Relaxed structures: TiZn2

In TiZn2, one Zn atom in 24 (12-fold site) was replaced by Ni or Ga. All runs used one cell of 36 atoms, in which the atoms and the lattice relaxed.

TiZn2 (P63/mmc), spin-polarized, relaxed in r2SCAN:
{"group": "P6_3/mmc", "cell": {"a": 5.023, "c": 8.103}, "sites": [["Ti", "4f", "1/3", "2/3", 0.566], ["Zn", "2a", 0, 0, 0], ["Zn", "6h", 0.1713, 0.3427, 0.25]]}

TiZn2 (P63/mmc), spin-polarized, relaxed in HSE06:
{"group": "P6_3/mmc", "cell": {"a": 5.063, "c": 8.177}, "sites": [["Ti", "4f", "1/3", "2/3", 0.564], ["Zn", "2a", 0, 0, 0], ["Zn", "6h", 0.1714, 0.3427, 0.25]]}

Ni substituting for Zn (12-fold site) in TiZn2 (P63/mmc), 1 in 24, spin-polarized, relaxed in r2SCAN:
{"group": "Amm2", "cell": {"a": 8.081, "b": 15.032, "c": 8.679}, "sites": [["Ni", "2a", 0, 0, 0.1638], ["Ti", "4c", 0.1845, 0, 0.6661], ["Ti", "4c", 0.3085, 0, 0.0034], ["Ti", "8f", 0.1814, 0.1642, 0.1669], ["Ti", "8f", 0.3163, 0.1663, 0.5], ["Zn", "2b", 0.5, 0, 0.504], ["Zn", "4c", 0.2485, 0, 0.3299], ["Zn", "4d", 0, 0.0806, 0.9241], ["Zn", "4d", 0, 0.085, 0.414], ["Zn", "4d", 0, 0.1651, 0.6614], ["Zn", "4d", 0, 0.2478, 0.4194], ["Zn", "4e", 0.5, 0.0808, 0.7489], ["Zn", "4e", 0.5, 0.0857, 0.2476], ["Zn", "4e", 0.5, 0.1664, 0.0045], ["Zn", "4e", 0.5, 0.2477, 0.2472], ["Zn", "8f", 0.2496, 0.1667, 0.833]]}

Ni substituting for Zn (12-fold site) in TiZn2 (P63/mmc), 1 in 24, spin-polarized, relaxed in PBEsol:
{"group": "Amm2", "cell": {"a": 8.002, "b": 14.941, "c": 8.632}, "sites": [["Ni", "2b", 0.5, 0, 0.5038], ["Ti", "4c", 0.1932, 0, 0.662], ["Ti", "4c", 0.3164, 0, 0.0009], ["Ti", "8f", 0.1825, 0.1665, 0.1664], ["Ti", "8f", 0.3195, 0.1641, 0.5001], ["Zn", "2a", 0, 0, 0.1621], ["Zn", "4c", 0.2513, 0, 0.3362], ["Zn", "4d", 0, 0.0804, 0.9176], ["Zn", "4d", 0, 0.0859, 0.4193], ["Zn", "4d", 0, 0.166, 0.6616], ["Zn", "4d", 0, 0.2476, 0.4195], ["Zn", "4e", 0.5, 0.0805, 0.7438], ["Zn", "4e", 0.5, 0.0852, 0.2523], ["Zn", "4e", 0.5, 0.1654, 0.0061], ["Zn", "4e", 0.5, 0.2474, 0.2476], ["Zn", "8f", 0.2503, 0.1665, 0.8337]]}

Ni substituting for Zn (12-fold site) in TiZn2 (P63/mmc), 1 in 24, spin-polarized, relaxed in HSE06:
{"group": "Amm2", "cell": {"a": 8.142, "b": 15.161, "c": 8.755}, "sites": [["Ni", "2b", 0.5, 0, 0.5021], ["Ti", "4c", 0.1907, 0, 0.6631], ["Ti", "4c", 0.3155, 0, 0.0011], ["Ti", "8f", 0.184, 0.166, 0.1669], ["Ti", "8f", 0.3187, 0.1639, 0.4998], ["Zn", "2a", 0, 0, 0.1624], ["Zn", "4c", 0.252, 0, 0.3374], ["Zn", "4d", 0, 0.0808, 0.918], ["Zn", "4d", 0, 0.0858, 0.419], ["Zn", "4d", 0, 0.1667, 0.6622], ["Zn", "4d", 0, 0.2476, 0.4194], ["Zn", "4e", 0.5, 0.0803, 0.7409], ["Zn", "4e", 0.5, 0.0852, 0.2532], ["Zn", "4e", 0.5, 0.1649, 0.0054], ["Zn", "4e", 0.5, 0.2478, 0.2471], ["Zn", "8f", 0.2505, 0.1668, 0.8337]]}

Ga substituting for Zn (12-fold site) in TiZn2 (P63/mmc), 1 in 24, spin-polarized, relaxed in r2SCAN:
{"group": "Amm2", "cell": {"a": 8.102, "b": 15.057, "c": 8.719}, "sites": [["Ga", "2b", 0.5, 0, 0.5075], ["Ti", "4c", 0.1836, 0, 0.6668], ["Ti", "4c", 0.3156, 0, 0.0001], ["Ti", "8f", 0.1836, 0.1668, 0.1662], ["Ti", "8f", 0.3162, 0.1658, 0.5003], ["Zn", "2a", 0, 0, 0.1607], ["Zn", "4c", 0.2492, 0, 0.3308], ["Zn", "4d", 0, 0.0811, 0.9188], ["Zn", "4d", 0, 0.0856, 0.4189], ["Zn", "4d", 0, 0.1666, 0.6618], ["Zn", "4d", 0, 0.2474, 0.4189], ["Zn", "4e", 0.5, 0.0813, 0.7521], ["Zn", "4e", 0.5, 0.0859, 0.245], ["Zn", "4e", 0.5, 0.168, 0.0048], ["Zn", "4e", 0.5, 0.2476, 0.248], ["Zn", "8f", 0.2498, 0.1671, 0.8335]]}

Ga substituting for Zn (12-fold site) in TiZn2 (P63/mmc), 1 in 24, spin-polarized, relaxed in PBEsol:
{"group": "Amm2", "cell": {"a": 8.009, "b": 14.97, "c": 8.676}, "sites": [["Ga", "2b", 0.5, 0, 0.5083], ["Ti", "4c", 0.1819, 0, 0.6667], ["Ti", "4c", 0.317, 0, 0.0003], ["Ti", "8f", 0.1823, 0.1667, 0.1661], ["Ti", "8f", 0.318, 0.1656, 0.5004], ["Zn", "2a", 0, 0, 0.1599], ["Zn", "4c", 0.2492, 0, 0.3304], ["Zn", "4d", 0, 0.0809, 0.9188], ["Zn", "4d", 0, 0.0857, 0.4192], ["Zn", "4d", 0, 0.1667, 0.6613], ["Zn", "4d", 0, 0.247, 0.419], ["Zn", "4e", 0.5, 0.081, 0.7522], ["Zn", "4e", 0.5, 0.0861, 0.2448], ["Zn", "4e", 0.5, 0.1681, 0.0053], ["Zn", "4e", 0.5, 0.2473, 0.2478], ["Zn", "8f", 0.2497, 0.1673, 0.8335]]}

Ga substituting for Zn (12-fold site) in TiZn2 (P63/mmc), 1 in 24, spin-polarized, relaxed in HSE06:
{"group": "Amm2", "cell": {"a": 8.179, "b": 15.168, "c": 8.782}, "sites": [["Ga", "2b", 0.5, 0, 0.5075], ["Ti", "4c", 0.1862, 0, 0.6665], ["Ti", "4c", 0.314, 0, 0.0001], ["Ti", "8f", 0.1858, 0.1668, 0.1662], ["Ti", "8f", 0.3145, 0.1658, 0.5002], ["Zn", "2a", 0, 0, 0.1608], ["Zn", "4c", 0.2494, 0, 0.3311], ["Zn", "4d", 0, 0.081, 0.9188], ["Zn", "4d", 0, 0.0856, 0.419], ["Zn", "4d", 0, 0.1666, 0.6617], ["Zn", "4d", 0, 0.2474, 0.4189], ["Zn", "4e", 0.5, 0.0812, 0.7519], ["Zn", "4e", 0.5, 0.0858, 0.245], ["Zn", "4e", 0.5, 0.168, 0.0049], ["Zn", "4e", 0.5, 0.2475, 0.248], ["Zn", "8f", 0.2498, 0.1671, 0.8335]]}
